Computed properties of Pb6SeS5 (P-62m)

Pb6SeS5 was modelled from PbS (P63/mmc) by replacing 16.7% of the S by Se in an ordered pattern.

r2SCAN: meta-GGA DFT (VASP), gave the structure
HSE06: hybrid DFT (VASP), relaxed for itself
PBEsol: plane-wave DFT (VASP), relaxed for itself
MACE-MPA-0: machine-learned potential, relaxed for itself

Computing times, on virtual CPUs of a shared AMD EPYC server
Method | k-points | One run
r2SCAN (VASP) | 4×4×4 | 3.6 min on 2 CPUs
PBEsol (VASP) | 4×4×4 | 3 min on 1 CPU
mBJ (VASP) | 4×4×4 | 3 min on 1 CPU
HSE06 (VASP) | 2×2×2 | 3.3 min on 16 CPUs
r2SCAN0 (VASP) | 2×2×2 | 2.5 min on 16 CPUs
MACE-MPA-0 | n/a | under 1 s on 1 CPU
One run is the wall time to compute the 12-atom cell from scratch, at fixed geometry with those k-points, plus any analysis of its bands, orbitals and charges, which differs between methods. Semilocal runs correct the energies, forces and stresses of HSE06 (VASP) and r2SCAN0 (VASP) for a coarse k-mesh, and a single run's time leaves them out.

Spin-orbit coupling is left out of the properties listed below, though the crystal holds Pb. The formation energy's elemental references include the S8 molecule. The HSE06 k-mesh is coarse, which can put its gap about 0.05 eV off.

Hexagonal, P-62m (No. 189), with a = 7.185 Å, c = 7.371 Å
Se 1a (0, 0, 0)
S 2c (1/3, 2/3, 0), 3g (0, 0.3289, 1/2)
Pb 6i (0, 0.6600, 0.252)

Pb has 5 S at 3.00 to 3.02 and 1 Se at 3.07 Å.

Property | r2SCAN | HSE06 | PBEsol | MACE-MPA-0
Band gap (eV) | 0.24 | 0.31 | 0.00 | n/a
Formation energy (eV/atom) | −0.610 | −0.494 | −0.485 | −0.495
Volume per atom (Å³) | 27.46 | 27.36 | 26.47 | 28.07
Bulk modulus (GPa) | 55 | n/a | 57 | n/a
Harmonic-mean electron mass (m_e) | n/a | 0.077 | n/a | n/a
Harmonic-mean hole mass (m_e) | n/a | 0.08 | n/a | n/a
Shear modulus (GPa) | 26 | n/a | 25 | n/a
Debye temperature from elasticity (K) | 206 | n/a | 202 | n/a

The r2SCAN gap is so narrow that the bands may be crossed or inverted. r2SCAN0 typically makes a semiconductor's gap 0.7 eV too wide. The hybrid r2SCAN0 in the program VASP disagrees on the band gap, giving 1.06 eV. mBJ in the program VASP disagrees on the band gap, giving 0.67 eV.

The polar vibrations of monochalcogenides of Ge, Sn or Pb are sensitive to the pseudopotential, the basis and, with a narrow gap or none, the k-mesh. Under one functional, two programs can differ on them by tens of cm⁻¹, and even on whether the cell is stable, so a difference between methods needn't come from the functional. At 0 K, PBEsol finds it unstable, with imaginary vibration at the zone centre (down to 28i cm⁻¹).